Computed properties of GaAlNSb (Cm)

This crystal was modelled from GaAlAsSb (Cm; itself made from GaSb by substitution) by replacing As by N.

PBE: plane-wave DFT (VASP), gave the structure
PET-MAD-S 1.6: machine-learned potential, relaxed for itself

Computing times, on virtual CPUs of a shared server
Method | k-points | One run
PBE (VASP) | 8×6×8 | 3.7 min on 2 CPUs
PET-MAD-S 1.6 | n/a | under 1 s on 1 CPU
One run is the wall time to compute the 8-atom cell from scratch, at fixed geometry with those k-points, plus any analysis of its bands, orbitals and charges, which differs between methods.

An atom moved by 1.1 Å as the cell relaxed, so its bonds may not be those that it was built with. The cell's proportions changed by 35% as it relaxed. A machine-learned potential finds that this structure, once disturbed, distorts and gains at least 33 meV per atom. The density of states is a broadened average over interpolated bands, and can be 20% or more from the value at the Fermi level itself.

{"space_group": "Cm (No. 8)", "abc_angstrom": [14.783, 3.157, 7.194], "angles": [90, 115.18, 90], "sites": [["Al", "2a", 0.4525, 0, 0.2781], ["Al", "2a", 0.7521, 0, 0.0085], ["Ga", "2a", 0.2698, 0, 0.6433], ["Ga", "2a", 0.0612, 0, 0.6407], ["N", "2a", 0.8835, 0, 0.1929], ["N", "2a", 0.2081, 0, 0.8472], ["Sb", "2a", 0.4689, 0, 0.8472], ["Sb", "2a", 0.6537, 0, 0.292]]}

Property | Method and value
Formation energy (eV/atom) | PBE gives −0.291, PET-MAD-S 1.6 gives −0.382
Volume per atom (Å³) | PBE gives 18.99, PET-MAD-S 1.6 gives 18.38
Density of states at E_F (states/eV per atom) | PBE gives 0.19

It has no band gap in PBE.

At 0 K, PET-MAD-S 1.6 finds almost no stiffness against one strain.